YZn2Al (R-3m)

This crystal was modelled from YPd2Al (R-3m) by replacing Pd by Zn.

Method
r2SCAN: meta-GGA DFT (our DFT code), gave the structure
PBEsol: plane-wave DFT (our DFT code), relaxed for itself

Computing times, on virtual CPUs of a shared AMD EPYC server
Method | k-points | One run
r2SCAN (our DFT code) | 11×11×11 | 56 s on 1 CPU
PBEsol (our DFT code) | 11×11×11 | 30 s on 1 CPU
MS-B86bl (VASP) | 11×11×11 | not given
SCAN (VASP) | 11×11×11 | not given
HSE06 (our DFT code) | 9×9×9 | 52 s on 4 CPUs
HSEsol (our DFT code) | 9×9×9 | 68 s on 4 CPUs
One run is the wall time to compute the 4-atom cell from scratch, at fixed geometry with those k-points, plus any analysis of its bands, orbitals and charges, which differs between methods.

The plasma energy is the unscreened one, from the bands' slopes on the Fermi surface, which was sampled on a fine grid of its own, and not on the k-mesh. It is not the plasmon's energy, which is shifted by transitions between bands. Among metals that have been measured, Drude fits to optical data mostly come within 10% of such values for simple and noble metals. They are up to about 40% lower for transition metals and their compounds, and lower still for strongly correlated ones. The mean over directions is a root mean square. The resistivity is only the part that phonons cause in a perfect, ordered crystal, by the Boltzmann equation with harmonic phonons and no thermal expansion. In tests, half of 74 compounds measured 1.1 to 2 times r2SCAN's value, or 1.2 to 2.1 times PBEsol's, in part from their defects. A quarter measured more, carbides often several times as much, and a few about a third less than was computed. The mean over directions is the inverse of the mean conductivity, and is near a polycrystal's value.

Structure
The crystal is trigonal (R-3m). Its primitive cell in JSON:
{"lattice_angstrom": [[2.1153, 1.2213, 4.9976], [-2.1153, 1.2213, 4.9976], [0.0, -2.4426, 4.9976]], "species": ["Al", "Y", "Zn", "Zn"], "fractional": [[0.5, 0.5, 0.5], [0.0, 0.0, 0.0], [0.2141, 0.2141, 0.2141], [0.7859, 0.7859, 0.7859]]}

Properties
Method | Formation energy (eV/atom) | Volume per atom (Å³) | Resistivity from phonons at 300 K (mean over directions), in μΩ cm | Drude plasma energy (mean over directions), in eV
r2SCAN | −0.364 | 19.37 | 24.0 | 5.40
PBEsol | −0.317 | 18.86 | 26.1 | 5.29

It has no band gap in r2SCAN. It has none in HSE06 or HSEsol either.

Stability
At 0 K, r2SCAN finds no imaginary vibration in a supercell of 256 atoms.